Relaxed structures: ScAlO3

The amount of Pb in ScAlO3 was varied, by putting it in place of one Al atom in cells of 40 and 20 atoms. In each cell the atoms and the lattice relaxed.

Pb substituting for Al in ScAlO3 (R3c), 12.5% Pb, spin-polarized, relaxed in PBE (VASP):
{"group": "R3", "cell": {"a": 10.384, "c": 13.774}, "sites": [["Al", "3a", 0, 0, 0.3504], ["Al", "9b", 0.0006, 0.5022, 0.8533], ["Al", "9b", 0.1625, 0.8288, 0.6887], ["O", "9b", 0.0006, 0.817, 0.5847], ["O", "9b", 0.0063, 0.3176, 0.5795], ["O", "9b", 0.008, 0.19, 0.0815], ["O", "9b", 0.0085, 0.6942, 0.0915], ["O", "9b", 0.013, 0.1695, 0.7436], ["O", "9b", 0.0255, 0.8662, 0.2543], ["O", "9b", 0.1525, 0.6964, 0.5926], ["O", "9b", 0.1721, 0.0308, 0.4187], ["Pb", "3a", 0, 0, 0.8654], ["Sc", "3a", 0, 0, 0.1395], ["Sc", "3a", 0, 0, 0.6382], ["Sc", "9b", 0.0115, 0.5051, 0.1392], ["Sc", "9b", 0.1685, 0.3436, 0.9747]]}

Pb substituting for Al in ScAlO3 (R3c), 25% Pb, spin-polarized, relaxed in PBE (VASP):
20
Lattice="-2.6229 0 4.5429 5.2457 0 0 2.6229 9.419 -1.5143" pbc="T T T"
O 1.68 5.715 -0.112
O 1.956 1.277 0.037
Sc 5.246 2.019 0
Al 5.246 4.871 0
Sc 5.246 9.281 0
O 3.675 3.525 0.167
O 3.49 8.351 0.378
O 0.93 3.525 1.277
O 1.205 8.351 1.332
Al 2.623 2.717 1.514
O 4.503 5.715 1.511
Sc 2.623 6.592 1.514
O 4.236 1.277 1.675
O 1.677 1.277 2.831
O 3.174 8.351 2.833
Al 0 0.307 3.029
Sc 0 4.284 3.029
Pb 0 7.517 3.029
O 3.264 3.525 3.099
O 1.686 5.715 3.144
